Relaxed structures: MnS

In MnS, one S atom in 14 was replaced by As, Br or Sb. All runs used one cell of 28 atoms, in which the atoms and the lattice relaxed.

As substituting for S in MnS (R-3m), 1 in 14, spin-polarized, relaxed in PBE:
{"group": "R-3", "cell": {"a": 9.64, "c": 17.622}, "sites": [["As", "3a", 0, 0, 0], ["Mn", "6c", 0, 0, 0.2505], ["Mn", "18f", 0.0469, 0.2387, 0.9166], ["Mn", "18f", 0.0485, 0.2387, 0.4166], ["S", "3b", 0, 0, 0.5], ["S", "18f", 0.0464, 0.2366, 0.6668], ["S", "18f", 0.047, 0.2384, 0.1671]]}

As substituting for S in MnS (R-3m), 1 in 14, spin-polarized, relaxed in r2SCAN:
{"group": "R3", "cell": {"a": 9.707, "c": 17.809}, "sites": [["As", "3a", 0, 0, 0.3928], ["Mn", "3a", 0, 0, 0.143], ["Mn", "3a", 0, 0, 0.6426], ["Mn", "9b", 0.0471, 0.2387, 0.3101], ["Mn", "9b", 0.0471, 0.2382, 0.8096], ["Mn", "9b", 0.1402, 0.7142, 0.1423], ["Mn", "9b", 0.1427, 0.7144, 0.6428], ["S", "3a", 0, 0, 0.8927], ["S", "9b", 0.0457, 0.2357, 0.0595], ["S", "9b", 0.0459, 0.2387, 0.5603], ["S", "9b", 0.1416, 0.7136, 0.8924], ["S", "9b", 0.1433, 0.7124, 0.3927]]}

Br substituting for S in MnS (R-3m), 1 in 14, spin-polarized, relaxed in PBE:
{"group": "R-3", "cell": {"a": 9.642, "c": 17.801}, "sites": [["Br", "3a", 0, 0, 0], ["Mn", "6c", 0, 0, 0.2562], ["Mn", "18f", 0.0424, 0.2343, 0.4162], ["Mn", "18f", 0.0587, 0.2644, 0.9088], ["S", "3b", 0, 0, 0.5], ["S", "18f", 0.0475, 0.2415, 0.6664], ["S", "18f", 0.0532, 0.2349, 0.1639]]}

Br substituting for S in MnS (R-3m), 1 in 14, spin-polarized, relaxed in r2SCAN:
{"group": "R-3", "cell": {"a": 9.701, "c": 17.976}, "sites": [["Br", "3a", 0, 0, 0], ["Mn", "6c", 0, 0, 0.252], ["Mn", "18f", 0.0444, 0.2355, 0.4162], ["Mn", "18f", 0.0552, 0.2606, 0.9109], ["S", "3b", 0, 0, 0.5], ["S", "18f", 0.0474, 0.2401, 0.6668], ["S", "18f", 0.0524, 0.2358, 0.164]]}

Sb substituting for S in MnS (R-3m), 1 in 14, spin-polarized, relaxed in PBE:
{"group": "R3", "cell": {"a": 9.705, "c": 17.699}, "sites": [["Mn", "3a", 0, 0, 0.1395], ["Mn", "3a", 0, 0, 0.6462], ["Mn", "9b", 0.0457, 0.2359, 0.8085], ["Mn", "9b", 0.0525, 0.2541, 0.3039], ["Mn", "9b", 0.1318, 0.7191, 0.1485], ["Mn", "9b", 0.1431, 0.7123, 0.6439], ["S", "3a", 0, 0, 0.8929], ["S", "9b", 0.0454, 0.2369, 0.0601], ["S", "9b", 0.0524, 0.2381, 0.5589], ["S", "9b", 0.1419, 0.712, 0.3923], ["S", "9b", 0.1476, 0.719, 0.8935], ["Sb", "3a", 0, 0, 0.3929]]}
